Relaxed structures: La2ScAlO6

Biaxial strain was applied to La2ScAlO6 in the (0001) plane. Positive strain is tensile. The atoms and the rest of the lattice relaxed, so that the only stress is the imposed one.

La2ScAlO6 (R-3), -2% biaxial strain in the (0001) plane, relaxed in PBEsol (VASP):
{"group": "R-3", "cell": {"a": 5.445, "c": 13.561}, "sites": [["Al", "3b", 0, 0, 0.5], ["La", "6c", 0, 0, 0.2497], ["O", "18f", 0.0142, 0.4432, 0.2468], ["Sc", "3a", 0, 0, 0]]}

La2ScAlO6 (R-3), -1% biaxial strain in the (0001) plane, relaxed in PBEsol (VASP):
{"group": "R-3", "cell": {"a": 5.501, "c": 13.454}, "sites": [["Al", "3b", 0, 0, 0.5], ["La", "6c", 0, 0, 0.251], ["O", "18f", 0.0152, 0.4411, 0.2474], ["Sc", "3a", 0, 0, 0]]}

La2ScAlO6 (R-3), +1% biaxial strain in the (0001) plane, relaxed in PBEsol (VASP):
{"group": "R-3", "cell": {"a": 5.612, "c": 13.269}, "sites": [["Al", "3b", 0, 0, 0.5], ["La", "6c", 0, 0, 0.2532], ["O", "18f", 0.017, 0.4376, 0.2483], ["Sc", "3a", 0, 0, 0]]}

La2ScAlO6 (R-3), +2% biaxial strain in the (0001) plane, relaxed in PBEsol (VASP):
{"group": "R-3", "cell": {"a": 5.667, "c": 13.189}, "sites": [["Al", "3b", 0, 0, 0.5], ["La", "6c", 0, 0, 0.2542], ["O", "18f", 0.0178, 0.4362, 0.2488], ["Sc", "3a", 0, 0, 0]]}

La2ScAlO6 (R-3), +2% biaxial strain in the (0001) plane, other dimensions held, relaxed in PBEsol (VASP):
{"group": "R-3", "cell": {"a": 5.667, "c": 13.358}, "sites": [["Al", "3b", 0, 0, 0.5], ["La", "6c", 0, 0, 0.2542], ["O", "18f", 0.0176, 0.436, 0.2487], ["Sc", "3a", 0, 0, 0]]}
